Relaxed structures: TlBr

In TlBr, every Tl atom was replaced by In or Cs. Each began in the structure of TlBr, and the atoms and the lattice relaxed within its symmetry.

TlBr (Pm-3m), unstable to distortion according to a learned potential, relaxed in HSE06 (VASP):
{"group": "Pm-3m", "cell": {"a": 4.034}, "sites": [["Br", "1b", 0.5, 0.5, 0.5], ["Tl", "1a", 0, 0, 0]]}

TlBr (Pm-3m), unstable to distortion according to a learned potential, relaxed in r2SCAN (VASP):
{"group": "Pm-3m", "cell": {"a": 3.996}, "sites": [["Br", "1b", 0.5, 0.5, 0.5], ["Tl", "1a", 0, 0, 0]]}

TlBr (Pm-3m), unstable to distortion according to a learned potential, relaxed in LDA (Quantum ESPRESSO):
{"group": "Pm-3m", "cell": {"a": 3.835}, "sites": [["Br", "1b", 0.5, 0.5, 0.5], ["Tl", "1a", 0, 0, 0]]}

TlBr (Pm-3m), unstable to distortion according to a learned potential, relaxed in MS0 (VASP):
{"group": "Pm-3m", "cell": {"a": 4.018}, "sites": [["Br", "1b", 0.5, 0.5, 0.5], ["Tl", "1a", 0, 0, 0]]}

InBr (Pm-3m), unstable to distortion according to a learned potential, relaxed in HSE06 (VASP):
{"group": "Pm-3m", "cell": {"a": 3.992}, "sites": [["Br", "1b", 0.5, 0.5, 0.5], ["In", "1a", 0, 0, 0]]}

InBr (Pm-3m), unstable to distortion according to a learned potential, relaxed in PBEsol (VASP):
{"group": "Pm-3m", "cell": {"a": 3.877}, "sites": [["Br", "1b", 0.5, 0.5, 0.5], ["In", "1a", 0, 0, 0]]}

InBr (Pm-3m), unstable to distortion according to a learned potential, relaxed in r2SCAN (VASP):
{"group": "Pm-3m", "cell": {"a": 3.97}, "sites": [["Br", "1b", 0.5, 0.5, 0.5], ["In", "1a", 0, 0, 0]]}

InBr (Pm-3m), unstable to distortion according to a learned potential, relaxed in LDA (Quantum ESPRESSO):
{"group": "Pm-3m", "cell": {"a": 3.808}, "sites": [["Br", "1b", 0.5, 0.5, 0.5], ["In", "1a", 0, 0, 0]]}

InBr (Pm-3m), unstable to distortion according to a learned potential, relaxed in MS0 (VASP):
{"group": "Pm-3m", "cell": {"a": 3.988}, "sites": [["Br", "1b", 0.5, 0.5, 0.5], ["In", "1a", 0, 0, 0]]}

CsBr (Pm-3m), relaxed in HSE06 (VASP):
{"group": "Pm-3m", "cell": {"a": 4.358}, "sites": [["Br", "1b", 0.5, 0.5, 0.5], ["Cs", "1a", 0, 0, 0]]}

CsBr (Pm-3m), relaxed in MS0 (VASP):
{"group": "Pm-3m", "cell": {"a": 4.359}, "sites": [["Br", "1b", 0.5, 0.5, 0.5], ["Cs", "1a", 0, 0, 0]]}

CsBr (Pm-3m), held on the lattice of TlBr, relaxed in HSE06 (VASP):
{"group": "Pm-3m", "cell": {"a": 4.034}, "sites": [["Br", "1b", 0.5, 0.5, 0.5], ["Cs", "1a", 0, 0, 0]]}

CsBr (Pm-3m), held on the lattice of TlBr, relaxed in r2SCAN (VASP):
{"group": "Pm-3m", "cell": {"a": 3.996}, "sites": [["Br", "1b", 0.5, 0.5, 0.5], ["Cs", "1a", 0, 0, 0]]}

CsBr (Pm-3m), held on the lattice of TlBr, relaxed in LDA (Quantum ESPRESSO):
{"group": "Pm-3m", "cell": {"a": 3.836}, "sites": [["Br", "1b", 0.5, 0.5, 0.5], ["Cs", "1a", 0, 0, 0]]}

CsBr (Pm-3m), held on the lattice of TlBr, relaxed in MS0 (VASP):
{"group": "Pm-3m", "cell": {"a": 4.018}, "sites": [["Br", "1b", 0.5, 0.5, 0.5], ["Cs", "1a", 0, 0, 0]]}
